Crystal record: Cs2Ba2Cl3Br3 (P-4m2)

Cs2Ba2Cl3Br3 was modelled from Cs2Pb2Cl3Br3 (P-4m2; itself made from CsPbBr3 by substitution) by replacing Pb by Ba.

Method
Structure relaxed by PBE in the program VASP. Also run on that structure: the hybrid HSE06@PBE (GPAW) and LAK (VASP). Relaxed separately: the machine-learned potential MACE-MPA-0.

Computing times, on virtual CPUs of a shared server
Method | k-points | One run
PBE (VASP) | 5×5×2 | not given
LAK (VASP) | 5×5×2 | not given
HSE06@PBE (GPAW) | 3×3×1 | 69 s on 4 CPUs
MACE-MPA-0 | n/a | under 1 s on 1 CPU
One run is the wall time to compute the 10-atom cell from scratch, at fixed geometry with those k-points, plus any analysis of its bands, orbitals and charges, which differs between methods.

A machine-learned potential finds that this structure, once disturbed, distorts and gains at least 43 meV per atom. The formation energy's elemental references include the Br2 molecule.

Properties
Property | Method and value
Band gap (eV) | PBE gives 4.10, HSE06@PBE gives 5.19, LAK gives 4.43
Formation energy (eV/atom) | PBE gives −2.181, MACE-MPA-0 gives −2.251
Volume per atom (Å³) | PBE gives 46.76, MACE-MPA-0 gives 47.04
Harmonic-mean electron mass (m_e) | PBE gives 0.438

In PBE the gap is nearly direct; the valence edge is mainly Br p; the conduction edge is mainly Cs s, Br s and Cl s.

Stability
At 0 K, MACE-MPA-0 finds it unstable, with imaginary vibration at the zone centre (down to 31i cm⁻¹).

Structure
Tetragonal, P-4m2 (No. 115), with a = 6.108 Å, c = 12.534 Å
Cl 2g (0, 1/2, 0.2009), 1b (1/2, 1/2, 0)
Br 2g (1/2, 0, 0.2927), 1c (1/2, 1/2, 1/2)
Cs 1a (0, 0, 0), 1d (0, 0, 1/2)
Ba 2f (1/2, 1/2, 0.2409)

Ba has 3 Br at 3.12 to 3.25 and 3 Cl at 3.02 to 3.09 Å.